Relaxed structures: YBiO2I2

One point defect at a time was put into YBiO2I2: I vacancy (next to 1 Bi, 8 I, 4 O and 4 Y); I-on-Bi antisite; Bi interstitial. The perfect cell has 24 atoms. Its lattice was held, and the atoms relaxed.

YBiO2I2 (P4mm), relaxed in rVV10 (our DFT code):
{"group": "P4mm", "cell": {"a": 4.005, "c": 9.259}, "sites": [["Bi", "1b", 0.5, 0.5, 0.7471], ["I", "1a", 0, 0, 0.5397], ["I", "1b", 0.5, 0.5, 0.2042], ["O", "2c", 0, 0.5, 0.8834], ["Y", "1a", 0, 0, 0.0004]]}

YBiO2I2 (P4mm), relaxed in LDA (SIESTA):
{"group": "P4mm", "cell": {"a": 3.919, "c": 8.828}, "sites": [["Bi", "1b", 0.5, 0.5, 0.7414], ["I", "1a", 0, 0, 0.5335], ["I", "1b", 0.5, 0.5, 0.2093], ["O", "2c", 0, 0.5, 0.8845], ["Y", "1a", 0, 0, 0.0049]]}

A neutral I vacancy (next to 1 Bi, 8 I, 4 O and 4 Y) in YBiO2I2 (P4mm), 24-atom cell, spin-polarized, relaxed in r2SCAN+D3(BJ) (our DFT code):
{"group": "I4mm", "cell": {"a": 7.908, "c": 18.515}, "sites": [["Bi", "2a", 0, 0, 0.3775], ["Bi", "2a", 0, 0, 0.8723], ["Bi", "4b", 0, 0.5, 0.3761], ["I", "2a", 0, 0, 0.1504], ["I", "4b", 0, 0.5, 0.1494], ["I", "8c", 0.25, 0.25, 0.977], ["O", "8d", 0, 0.2494, 0.3103], ["O", "8d", 0, 0.2502, 0.8073], ["Y", "8c", 0.2475, 0.2475, 0.2517]]}

A neutral I vacancy (next to 1 Bi, 8 I, 4 O and 4 Y) in YBiO2I2 (P4mm), 24-atom cell, spin-polarized, relaxed in rVV10 (our DFT code):
{"group": "I4mm", "cell": {"a": 8.011, "c": 18.518}, "sites": [["Bi", "2a", 0, 0, 0.38], ["Bi", "2a", 0, 0, 0.8726], ["Bi", "4b", 0, 0.5, 0.3774], ["I", "2a", 0, 0, 0.148], ["I", "4b", 0, 0.5, 0.1469], ["I", "8c", 0.2496, 0.2496, 0.98], ["O", "8d", 0, 0.2488, 0.3101], ["O", "8d", 0, 0.25, 0.8055], ["Y", "8c", 0.2463, 0.2463, 0.2511]]}

A neutral I vacancy (next to 1 Bi, 8 I, 4 O and 4 Y) in YBiO2I2 (P4mm), 24-atom cell, spin-polarized, relaxed in LDA (SIESTA):
{"group": "I4mm", "cell": {"a": 7.838, "c": 17.655}, "sites": [["Bi", "2a", 0, 0, 0.383], ["Bi", "2a", 0, 0, 0.8752], ["Bi", "4b", 0, 0.5, 0.3802], ["I", "2a", 0, 0, 0.145], ["I", "4b", 0, 0.5, 0.1444], ["I", "8c", 0.2492, 0.2492, 0.983], ["O", "8d", 0, 0.248, 0.3097], ["O", "8d", 0, 0.2503, 0.8043], ["Y", "8c", 0.2455, 0.2455, 0.2489]]}

A neutral I-on-Bi antisite in YBiO2I2 (P4mm), 24-atom cell, relaxed in r2SCAN+D3(BJ) (our DFT code):
{"group": "I4mm", "cell": {"a": 7.908, "c": 18.515}, "sites": [["Bi", "2a", 0, 0, 0.8662], ["Bi", "4b", 0, 0.5, 0.3635], ["I", "2a", 0, 0, 0.1447], ["I", "2a", 0, 0, 0.4581], ["I", "2a", 0, 0, 0.6541], ["I", "4b", 0, 0.5, 0.1423], ["I", "8c", 0.2435, 0.2435, 0.9829], ["O", "8d", 0, 0.2424, 0.8076], ["O", "8d", 0, 0.2744, 0.299], ["Y", "8c", 0.2451, 0.2451, 0.2477]]}

A neutral I-on-Bi antisite in YBiO2I2 (P4mm), 24-atom cell, relaxed in rVV10 (our DFT code):
{"group": "I4mm", "cell": {"a": 8.011, "c": 18.518}, "sites": [["Bi", "2a", 0, 0, 0.8679], ["Bi", "4b", 0, 0.5, 0.365], ["I", "2a", 0, 0, 0.1413], ["I", "2a", 0, 0, 0.4541], ["I", "2a", 0, 0, 0.6523], ["I", "4b", 0, 0.5, 0.1408], ["I", "8c", 0.2419, 0.2419, 0.9852], ["O", "8d", 0, 0.2432, 0.8071], ["O", "8d", 0, 0.272, 0.2991], ["Y", "8c", 0.2451, 0.2451, 0.2477]]}

A neutral I-on-Bi antisite in YBiO2I2 (P4mm), 24-atom cell, relaxed in LDA (SIESTA):
{"group": "I4mm", "cell": {"a": 7.838, "c": 17.655}, "sites": [["Bi", "2a", 0, 0, 0.873], ["Bi", "4b", 0, 0.5, 0.3703], ["I", "2a", 0, 0, 0.1363], ["I", "2a", 0, 0, 0.4375], ["I", "2a", 0, 0, 0.6473], ["I", "4b", 0, 0.5, 0.1406], ["I", "8c", 0.2422, 0.2422, 0.9871], ["O", "8d", 0, 0.2447, 0.807], ["O", "8d", 0, 0.266, 0.3012], ["Y", "8c", 0.2457, 0.2457, 0.2467]]}

A neutral Bi interstitial in YBiO2I2 (P4mm), 24-atom cell, relaxed in r2SCAN+D3(BJ) (our DFT code):
25
Lattice="0 7.9083 0 -7.9083 0 0 3.9541 3.9541 9.2576" pbc="T T T"
Y -7.802 3.994 0.086
Y -3.744 3.994 0.086
Y -7.782 0.101 0.21
Y -3.764 0.101 0.21
O -5.773 4.026 1.1
O -3.769 5.966 1.138
O 0.131 5.966 1.138
O -5.773 7.967 1.148
O -3.791 2.063 1.224
O 0.153 2.063 1.224
O -1.819 3.939 1.154
O -1.819 7.959 1.24
Bi -5.773 5.951 2.325
Bi -5.773 2.074 2.375
Bi -1.819 2.077 2.446
Bi -1.819 5.969 2.4
I -3.732 7.853 4.146
I 0.094 7.853 4.146
I -3.828 4.048 4.153
I 0.19 4.048 4.153
Bi 2.135 8.806 6.635
I -3.326 10.139 7.13
I -0.312 10.139 7.13
I 2.135 5.319 7.399
I -1.819 6.094 7.475

A neutral Bi interstitial in YBiO2I2 (P4mm), 24-atom cell, relaxed in rVV10 (our DFT code):
25
Lattice="0 8.0109 0 -8.0109 0 0 4.0055 4.0055 9.2591" pbc="T T T"
Y -7.891 4.038 0.072
Y -3.805 4.038 0.072
Y -7.882 0.112 0.213
Y -3.814 0.112 0.213
O -1.843 3.985 1.106
O -5.848 4.071 1.09
O -3.82 6.041 1.121
O 0.135 6.041 1.121
O -5.848 8.079 1.148
O -3.846 2.093 1.229
O 0.161 2.093 1.229
O -1.843 8.066 1.232
Bi -5.848 6.028 2.342
Bi -5.848 2.098 2.423
Bi -1.843 6.026 2.407
Bi -1.843 2.109 2.473
I -3.878 4.112 4.194
I 0.193 4.112 4.194
I -3.748 7.927 4.197
I 0.062 7.927 4.197
Bi 2.163 8.937 6.53
I -3.37 10.277 7.132
I -0.315 10.277 7.132
I 2.163 5.403 7.379
I -1.843 6.173 7.436

A neutral Bi interstitial in YBiO2I2 (P4mm), 24-atom cell, relaxed in LDA (SIESTA):
25
Lattice="0 7.8382 0 -7.8382 0 0 3.9191 3.9191 8.8277" pbc="T T T"
Y -7.708 3.917 0.021
Y -3.736 3.917 0.021
Y -7.711 0.124 0.194
Y -3.733 0.124 0.194
O -1.803 3.884 1.02
O -5.722 3.96 1.019
O -3.737 5.899 1.034
O 0.132 5.899 1.034
O -5.722 7.914 1.11
O -3.765 2.052 1.201
O 0.159 2.052 1.201
O -1.803 7.899 1.182
Bi -5.722 5.891 2.263
Bi -1.803 5.851 2.303
Bi -5.722 2.04 2.42
Bi -1.803 2.058 2.43
I -3.807 4.052 4.037
I 0.201 4.052 4.037
I -3.641 7.724 4.034
I 0.035 7.724 4.034
Bi 2.116 8.845 6.113
I -3.275 10.071 6.78
I -0.331 10.071 6.78
I 2.116 5.375 7.022
I -1.803 5.977 7.048
